Orthorhombic Tm3Co2Al6 from first principles

The starting structure is that of Zr3Mn2Ga6 (Pmmn), with Zr replaced by Tm, Mn replaced by Co, and Ga replaced by Al.

VASP relaxed the atoms and the lattice in PBE, with PBE PAW potentials (Al, Co, Tm_3), a 520 eV cutoff, Gaussian smearing of 0.1 eV and 5×3×3 k-points along the computed cell's own vectors. The spins are collinear and spin–orbit coupling is left out, so no moment has an orbital part. An atom's moment is the part within a sphere round it, so the atoms' moments needn't add up to the cell's.

Computing times, on virtual CPUs of a shared server
Method | k-points | Work | Runs | Total CPU time
PBE (VASP) | 5×3×3 | 1 cell of 22 atoms, relaxed | 4 | 3.4 h
A total includes any relaxation, mostly from another method's geometry, and further runs for band edges, spin states, other properties or references, whose cells and meshes can differ.

The 4f electrons of Tm are frozen in the core, as in Tm³⁺, so no computed moment includes theirs. By Hund's rules the free ion has 7 μB, from spin and orbit together, and a crystal's field can lower that. The PBE formation energy is against the pure elements, each relaxed by the same method, and has no fitted corrections. In a test on known compounds, such values lay typically 0.05 eV per atom from measured enthalpies, and over 0.18 in one case of ten. It doesn't show whether the crystal is stable against other compounds.

Net spin moment of the 22-atom cell, without the 4f electrons of Tm: PBE gives 0.01 μB
Formation energy: PBE gives −0.375 eV/atom
Volume: PBE gives 18.10 Å³ per atom

In PBE the state given has no atom with a moment of 0.1 μB or more, and no gap or one of under 0.1 eV. Its spins started with sizes of 2.5 μB on Co. The crystal was first relaxed from a start with parallel spins, and two other patterns of signs were then tried at that geometry. Both ended with much the same moments as the first. An order that wasn't tried may lie lower. The relaxation kept the symmetry of the atoms and their starting spins. Any distortions of under 0.02 Å were then averaged out.

The crystal is orthorhombic, Pmmn (No. 59, origin choice 1), with a = 5.456 Å, b = 9.020 Å, c = 8.089 Å. These and the sites are of the conventional cell, and the computed one has 22 atoms.

Element | Site | Position | Spin moment in PBE, without the 4f electrons of Tm (μB)
Al | 4e | 0, 0.3290, 0.7354 | 0.00
Al | 2a | 0, 0, 0.3723 | 0.00
Al | 2b | 0, 1/2, 0.4575 | 0.00
Al | 4f | 0.2411, 0, 0.0606 | 0.00
Co | 4d | 1/4, 1/4, 1/2 | 0.00
Tm | 4e | 0, 0.2870, 0.1641 | 0.00
Tm | 2a | 0, 0, 0.7248 | 0.00